Relaxed structures: Ti2Nb2C3N

Films of Ti2Nb2C3N with (11-20) faces were cut to different thicknesses. Each has the bulk's composition, and bare surfaces. Indices refer to the conventional cell of the ordered crystal (R-3m). The in-plane lattice was held at the bulk's, and all atoms relaxed.

The (11-20) surface of Ti2Nb2C3N (R-3m), 4.6 Å film, relaxed in r2SCAN:
24
Lattice="10.2918 -0.0018 0 -0.934 5.291 0 0 0 16.0789" pbc="T T F"
C 5.146 -0.001 6.44
C 2.261 1.293 6.464
C 7.097 3.996 6.464
Nb 6.105 2.004 6.627
N -0.467 2.646 6.611
Nb 3.253 3.285 6.627
Ti 8.964 0.742 6.682
Ti 0.393 4.547 6.682
N 0 0 8.039
Nb 3.681 0.653 8.039
C 7.531 1.353 8.039
Ti 0.913 1.969 8.039
C 4.679 2.645 8.039
Ti 8.445 3.32 8.039
C 1.827 3.936 8.039
Nb 5.676 4.636 8.039
Ti 8.964 0.742 9.397
Ti 0.393 4.547 9.397
Nb 6.105 2.004 9.452
N -0.467 2.646 9.468
Nb 3.253 3.285 9.452
C 5.146 -0.001 9.639
C 2.261 1.293 9.615
C 7.097 3.996 9.615

The (11-20) surface of Ti2Nb2C3N (R-3m), 4.6 Å film, relaxed in PBEsol:
24
Lattice="10.2114 -0.0037 0 -0.9277 5.2553 0 0 0 16.0789" pbc="T T F"
C 5.106 -0.002 6.449
C 2.247 1.289 6.468
C 7.036 3.963 6.468
Nb 6.056 2.001 6.627
N -0.464 2.628 6.609
Nb 3.228 3.251 6.627
Ti 8.901 0.748 6.687
Ti 0.383 4.503 6.687
N 0 0 8.039
Nb 3.658 0.637 8.039
C 7.471 1.353 8.039
Ti 0.907 1.945 8.039
C 4.642 2.626 8.039
Ti 8.376 3.307 8.039
C 1.813 3.899 8.039
Nb 5.626 4.615 8.039
Ti 8.901 0.748 9.392
Ti 0.383 4.503 9.392
Nb 6.056 2.001 9.452
N -0.464 2.628 9.47
Nb 3.228 3.251 9.452
C 5.106 -0.002 9.629
C 2.247 1.289 9.611
C 7.036 3.963 9.611

The (11-20) surface of Ti2Nb2C3N (R-3m), 6.2 Å film, relaxed in r2SCAN:
32
Lattice="10.2918 -0.0018 0 -0.934 5.291 0 0 0 17.6184" pbc="T T F"
C 5.146 -0.001 6.43
C 2.253 1.31 6.487
C 7.105 3.98 6.487
Nb 6.121 2.003 6.62
Nb 3.237 3.286 6.62
Ti 8.959 0.711 6.708
N -0.467 2.646 6.657
Ti 0.399 4.578 6.708
Nb 3.712 0.645 7.936
Ti 0.931 1.969 7.95
Ti 8.427 3.32 7.95
Nb 5.646 4.644 7.936
N 0 0 7.983
C 7.543 1.351 7.985
C 4.679 2.645 7.963
C 1.815 3.938 7.985
C 2.282 1.293 9.633
N -0.467 2.646 9.636
C 7.076 3.996 9.633
C 5.146 -0.001 9.655
Ti 8.894 0.674 9.668
Nb 6.113 1.999 9.683
Nb 3.245 3.291 9.683
Ti 0.464 4.615 9.668
Ti 0.866 1.932 10.91
Ti 8.492 3.357 10.91
N 0 0 10.962
Nb 3.704 0.641 10.998
Nb 5.654 4.648 10.998
C 7.572 1.334 11.132
C 1.786 3.955 11.132
C 4.679 2.645 11.188

The (11-20) surface of Ti2Nb2C3N (R-3m), 6.2 Å film, relaxed in PBEsol:
32
Lattice="10.2114 -0.0037 0 -0.9277 5.2553 0 0 0 17.6184" pbc="T T F"
C 5.106 -0.002 6.44
C 2.237 1.302 6.49
C 7.046 3.949 6.49
Nb 6.077 1.997 6.633
N -0.464 2.628 6.647
Nb 3.206 3.255 6.633
Ti 8.9 0.717 6.716
Ti 0.383 4.534 6.716
Nb 3.678 0.637 7.949
Nb 5.606 4.615 7.949
N 0 0 8.009
C 7.482 1.348 8.002
Ti 0.913 1.952 7.983
C 4.642 2.626 7.986
Ti 8.371 3.3 7.983
C 1.802 3.904 8.002
C 5.106 -0.002 9.633
Ti 8.835 0.672 9.635
C 2.266 1.276 9.617
N -0.464 2.628 9.609
C 7.018 3.975 9.617
Ti 0.449 4.579 9.635
Nb 6.069 1.987 9.669
Nb 3.214 3.264 9.669
Ti 0.847 1.906 10.902
Ti 8.436 3.345 10.902
N 0 0 10.971
Nb 3.67 0.627 10.985
Nb 5.613 4.624 10.985
C 7.51 1.322 11.129
C 1.774 3.93 11.129
C 4.642 2.626 11.178

The (11-20) surface of Ti2Nb2C3N (R-3m), 7.7 Å film, relaxed in r2SCAN:
40
Lattice="10.2918 -0.0018 0 -0.934 5.291 0 0 0 19.1578" pbc="T T F"
C 5.146 -0.001 6.401
C 2.216 1.287 6.493
C 7.142 4.002 6.493
Nb 6.116 1.971 6.611
Nb 3.242 3.319 6.611
Ti 8.973 0.689 6.723
N -0.467 2.646 6.685
Ti 0.385 4.601 6.723
Nb 3.688 0.671 7.911
C 4.679 2.645 7.944
Nb 5.669 4.618 7.911
C 7.535 1.338 7.994
Ti 0.911 1.994 8
Ti 8.447 3.296 8
C 1.823 3.951 7.994
N 0 0 8.056
C 5.146 -0.001 9.579
Ti 8.887 0.658 9.579
C 2.277 1.294 9.579
Nb 6.087 1.995 9.579
N -0.467 2.646 9.579
Nb 3.271 3.294 9.579
C 7.08 3.995 9.579
Ti 0.471 4.631 9.579
N 0 0 11.102
Nb 3.688 0.671 11.247
C 7.535 1.338 11.164
Ti 0.911 1.994 11.158
C 4.679 2.645 11.214
Ti 8.447 3.296 11.158
C 1.823 3.951 11.164
Nb 5.669 4.618 11.247
Ti 8.973 0.689 12.435
Ti 0.385 4.601 12.435
Nb 6.116 1.971 12.547
N -0.467 2.646 12.473
Nb 3.242 3.319 12.547
C 2.216 1.287 12.665
C 7.142 4.002 12.665
C 5.146 -0.001 12.756

The (11-20) surface of Ti2Nb2C3N (R-3m), 7.7 Å film, relaxed in PBEsol:
40
Lattice="10.2114 -0.0037 0 -0.9277 5.2553 0 0 0 19.1578" pbc="T T F"
C 5.106 -0.002 6.418
C 2.207 1.291 6.504
C 7.076 3.961 6.504
Nb 6.075 1.971 6.628
Nb 3.208 3.28 6.628
Ti 8.909 0.698 6.738
N -0.464 2.628 6.685
Ti 0.375 4.554 6.738
Nb 3.663 0.656 7.934
Nb 5.62 4.596 7.934
C 7.479 1.334 8.012
Ti 0.902 1.971 8.021
C 4.642 2.626 7.964
Ti 8.381 3.281 8.021
C 1.805 3.917 8.012
N 0 0 8.068
C 5.106 -0.002 9.579
Ti 8.827 0.662 9.579
C 2.265 1.278 9.579
Nb 6.044 1.988 9.579
N -0.464 2.628 9.579
Nb 3.24 3.264 9.579
C 7.019 3.973 9.579
Ti 0.456 4.589 9.579
N 0 0 11.089
C 7.479 1.334 11.145
Ti 0.902 1.971 11.137
Ti 8.381 3.281 11.137
C 1.805 3.917 11.145
Nb 3.663 0.656 11.224
C 4.642 2.626 11.194
Nb 5.62 4.596 11.224
Ti 8.909 0.698 12.42
Ti 0.375 4.554 12.42
Nb 6.075 1.971 12.53
N -0.464 2.628 12.473
Nb 3.208 3.28 12.53
C 5.106 -0.002 12.74
C 2.207 1.291 12.653
C 7.076 3.961 12.653
